Relaxed structures: BaAg2ZrTe4

A uniaxial stress strained BaAg2ZrTe4 along [010]. Positive strain is tensile. Indices refer to the conventional cell of the ordered crystal (Cmm2). The atoms and the rest of the lattice relaxed, so that the only stress is the imposed one.

BaAg2ZrTe4 (Cmm2), -0.5% uniaxial strain along [010], relaxed in PBE (GPAW):
{"group": "Cmm2", "cell": {"a": 8.803, "b": 10.554, "c": 6.097}, "sites": [["Ag", "4c", 0.25, 0.25, 0.9583], ["Ba", "2b", 0, 0.5, 0.2176], ["Te", "4d", 0.2228, 0.5, 0.724], ["Te", "4e", 0, 0.1879, 0.2413], ["Zr", "2a", 0, 0, 0.9352]]}

BaAg2ZrTe4 (Cmm2), +0.5% uniaxial strain along [010], relaxed in PBE (GPAW):
{"group": "Cmm2", "cell": {"a": 8.795, "b": 10.66, "c": 6.086}, "sites": [["Ag", "4c", 0.25, 0.25, 0.9575], ["Ba", "2b", 0, 0.5, 0.2183], ["Te", "4d", 0.2232, 0.5, 0.7247], ["Te", "4e", 0, 0.1888, 0.2399], ["Zr", "2a", 0, 0, 0.9375]]}

BaAg2ZrTe4 (Cmm2), +1% uniaxial strain along [010], relaxed in PBE (GPAW):
{"group": "Cmm2", "cell": {"a": 8.792, "b": 10.713, "c": 6.079}, "sites": [["Ag", "4c", 0.25, 0.25, 0.9571], ["Ba", "2b", 0, 0.5, 0.2185], ["Te", "4d", 0.2234, 0.5, 0.725], ["Te", "4e", 0, 0.1893, 0.2393], ["Zr", "2a", 0, 0, 0.9387]]}

BaAg2ZrTe4 (Cmm2), +1% uniaxial strain along [010], other dimensions held, relaxed in PBE (GPAW):
{"group": "Cmm2", "cell": {"a": 8.798, "b": 10.713, "c": 6.091}, "sites": [["Ag", "4c", 0.25, 0.25, 0.9572], ["Ba", "2b", 0, 0.5, 0.2188], ["Te", "4d", 0.2234, 0.5, 0.7256], ["Te", "4e", 0, 0.1893, 0.2386], ["Zr", "2a", 0, 0, 0.9385]]}
